Relaxed structures: Na2HgSn

In Na2HgSn, one Hg atom in 8 was replaced by Al, Ag or Au. All runs used one cell of 32 atoms, in which the atoms and the lattice relaxed.

Al substituting for Hg in Na2HgSn (F-43m), 1 in 8, relaxed in PBEsol (VASP):
{"group": "F-43m", "cell": {"a": 14.406}, "sites": [["Al", "4a", 0, 0, 0], ["Hg", "4b", 0, 0, 0.5], ["Hg", "24g", 0.0026, 0.25, 0.75], ["Na", "4c", 0.25, 0.25, 0.25], ["Na", "4d", 0.25, 0.25, 0.75], ["Na", "16e", 0.1255, 0.1255, 0.3745], ["Na", "16e", 0.1268, 0.1268, 0.8732], ["Na", "24f", 0, 0, 0.2521], ["Sn", "16e", 0.1209, 0.1209, 0.1209], ["Sn", "16e", 0.1247, 0.1247, 0.6247]]}

Ag substituting for Hg in Na2HgSn (F-43m), 1 in 8, relaxed in PBEsol (VASP):
{"group": "F-43m", "cell": {"a": 14.35}, "sites": [["Ag", "4a", 0, 0, 0], ["Hg", "4b", 0, 0, 0.5], ["Hg", "24g", 0.0014, 0.25, 0.25], ["Na", "4c", 0.25, 0.25, 0.25], ["Na", "4d", 0.25, 0.25, 0.75], ["Na", "16e", 0.1234, 0.1234, 0.8766], ["Na", "16e", 0.1254, 0.1254, 0.3746], ["Na", "24f", 0, 0, 0.2507], ["Sn", "16e", 0.1223, 0.1223, 0.1223], ["Sn", "16e", 0.1255, 0.1255, 0.6255]]}

Au substituting for Hg in Na2HgSn (F-43m), 1 in 8, relaxed in PBEsol (VASP):
{"group": "F-43m", "cell": {"a": 14.332}, "sites": [["Au", "4a", 0, 0, 0], ["Hg", "4b", 0, 0, 0.5], ["Hg", "24g", 0.0012, 0.25, 0.25], ["Na", "4c", 0.25, 0.25, 0.25], ["Na", "4d", 0.25, 0.25, 0.75], ["Na", "16e", 0.1227, 0.1227, 0.8773], ["Na", "16e", 0.1252, 0.1252, 0.3748], ["Na", "24f", 0, 0, 0.2506], ["Sn", "16e", 0.1213, 0.1213, 0.1213], ["Sn", "16e", 0.1255, 0.1255, 0.6255]]}
